Relaxed structures: MoReS2Te2

The amount of As in MoReS2Te2 was varied, by putting it in place of one Te atom (next to 2 Mo and 1 Re) in cells of 24 and 12 atoms. In each cell the atoms and the lattice relaxed.

As substituting for Te (next to 2 Mo and 1 Re) in MoReS2Te2 (Imm2), 12.5% As, relaxed in r2SCAN (VASP):
24
Lattice="0 7.0658 0.0176 7.3578 0 0 0 -0.0252 -10.1462" pbc="T T T"
Re 0 1.353 -9.125
Re 0 5.656 -9.12
Te 1.767 3.515 -8.858
Te 5.591 3.515 -8.858
S 1.857 7.035 -8.772
S 5.501 7.035 -8.772
As 0 4.862 -6.622
S 3.679 1.712 -6.363
Te 0 1.811 -6.351
S 3.679 5.403 -6.371
Mo 2.269 3.556 -6.025
Mo 5.088 3.556 -6.025
Re 3.679 2.164 -4.06
Re 3.679 4.92 -4.072
Te 1.909 0.005 -3.81
Te 5.448 0.005 -3.81
S 1.81 3.55 -3.732
S 5.547 3.55 -3.732
Te 3.679 1.756 -1.303
S 0 1.863 -1.276
S 0 5.228 -1.278
Te 3.679 5.354 -1.322
Mo 1.395 0.01 -0.952
Mo 5.963 0.01 -0.952

As substituting for Te (next to 2 Mo and 1 Re) in MoReS2Te2 (Imm2), 12.5% As, relaxed in PBEsol (VASP):
24
Lattice="0 6.9988 0.0139 7.249 0 0 0 -0.0199 -10.0133" pbc="T T T"
Re 0 1.352 -9.006
Re 0 5.608 -9.004
Te 1.758 3.488 -8.752
Te 5.491 3.488 -8.752
S 1.857 6.976 -8.647
S 5.392 6.976 -8.647
As 0 4.838 -6.522
S 3.624 1.676 -6.3
Te 0 1.781 -6.258
S 3.624 5.369 -6.308
Mo 2.225 3.522 -5.956
Mo 5.024 3.522 -5.956
Re 3.624 2.139 -4.006
Re 3.624 4.878 -4.017
Te 1.869 0.005 -3.762
Te 5.38 0.005 -3.762
S 1.758 3.516 -3.667
S 5.491 3.516 -3.667
Te 3.624 1.749 -1.267
S 0 1.866 -1.281
S 0 5.162 -1.286
Te 3.624 5.295 -1.286
Mo 1.388 0.012 -0.951
Mo 5.861 0.012 -0.951

As substituting for Te (next to 2 Mo and 1 Re) in MoReS2Te2 (Imm2), 25% As, relaxed in r2SCAN (VASP):
12
Lattice="0 7.0818 0.0399 -3.6867 3.5695 5.0191 3.6867 3.5695 5.0191" pbc="T T T"
Re 0 1.399 1.012
Re 0 5.71 1.052
As 0 4.924 3.538
Te 0 8.985 3.801
Mo -2.275 3.621 4.081
Mo 2.275 3.621 4.081
Te -1.909 7.129 6.253
Te 1.909 7.129 6.253
S -1.831 10.67 6.429
S 1.831 10.67 6.429
S 0 9.031 8.757
S 0 12.437 8.783

As substituting for Te (next to 2 Mo and 1 Re) in MoReS2Te2 (Imm2), 25% As, relaxed in PBEsol (VASP):
12
Lattice="0 7.007 0.019 -3.6248 3.5173 4.9635 3.6248 3.5173 4.9635" pbc="T T T"
Re 0 1.388 1
Re 0 5.651 1.024
As 0 4.892 3.496
Te 0 8.842 3.752
Mo -2.223 3.567 4.025
Mo 2.223 3.567 4.025
Te -1.862 7.037 6.185
Te 1.862 7.037 6.185
S -1.766 10.544 6.345
S 1.766 10.544 6.345
S 0 8.928 8.641
S 0 12.252 8.653
